Relaxed structures: TaWMo2P4

In TaWMo2P4, every W atom was replaced by V, Cr or Nb. Each began in the structure of TaWMo2P4, and the atoms and the lattice relaxed within its symmetry.

TaVMo2P4 (Pmm2), relaxed in PBEsol (VASP):
{"group": "Pmm2", "cell": {"a": 3.196, "b": 3.203, "c": 11.091}, "sites": [["Mo", "1b", 0, 0.5, 0.2568], ["Mo", "1b", 0, 0.5, 0.7422], ["P", "1c", 0.5, 0, 0.1742], ["P", "1c", 0.5, 0, 0.6581], ["P", "1d", 0.5, 0.5, 0.425], ["P", "1d", 0.5, 0.5, 0.9097], ["Ta", "1a", 0, 0, 0.0012], ["V", "1a", 0, 0, 0.4995]]}

TaCrMo2P4 (Pmm2), relaxed in PBEsol (VASP):
{"group": "Pmm2", "cell": {"a": 3.163, "b": 3.197, "c": 11.05}, "sites": [["Cr", "1a", 0, 0, 0.4993], ["Mo", "1b", 0, 0.5, 0.2605], ["Mo", "1b", 0, 0.5, 0.7394], ["P", "1c", 0.5, 0, 0.1755], ["P", "1c", 0.5, 0, 0.6549], ["P", "1d", 0.5, 0.5, 0.4279], ["P", "1d", 0.5, 0.5, 0.9083], ["Ta", "1a", 0, 0, 0.0008]]}

TaNbMo2P4 (Pmm2), relaxed in r2SCAN (VASP):
{"group": "Pmm2", "cell": {"a": 3.243, "b": 3.279, "c": 11.393}, "sites": [["Mo", "1b", 0, 0.5, 0.2484], ["Mo", "1b", 0, 0.5, 0.7492], ["Nb", "1a", 0, 0, 0.5006], ["P", "1c", 0.5, 0, 0.1699], ["P", "1c", 0.5, 0, 0.6698], ["P", "1d", 0.5, 0.5, 0.4134], ["P", "1d", 0.5, 0.5, 0.9141], ["Ta", "1a", 0, 0, 0.0012]]}

TaNbMo2P4 (Pmm2), relaxed in PBEsol (VASP):
{"group": "Pmm2", "cell": {"a": 3.239, "b": 3.246, "c": 11.276}, "sites": [["Mo", "1b", 0, 0.5, 0.2489], ["Mo", "1b", 0, 0.5, 0.7492], ["Nb", "1a", 0, 0, 0.5005], ["P", "1c", 0.5, 0, 0.1701], ["P", "1c", 0.5, 0, 0.6694], ["P", "1d", 0.5, 0.5, 0.4137], ["P", "1d", 0.5, 0.5, 0.9138], ["Ta", "1a", 0, 0, 0.0011]]}
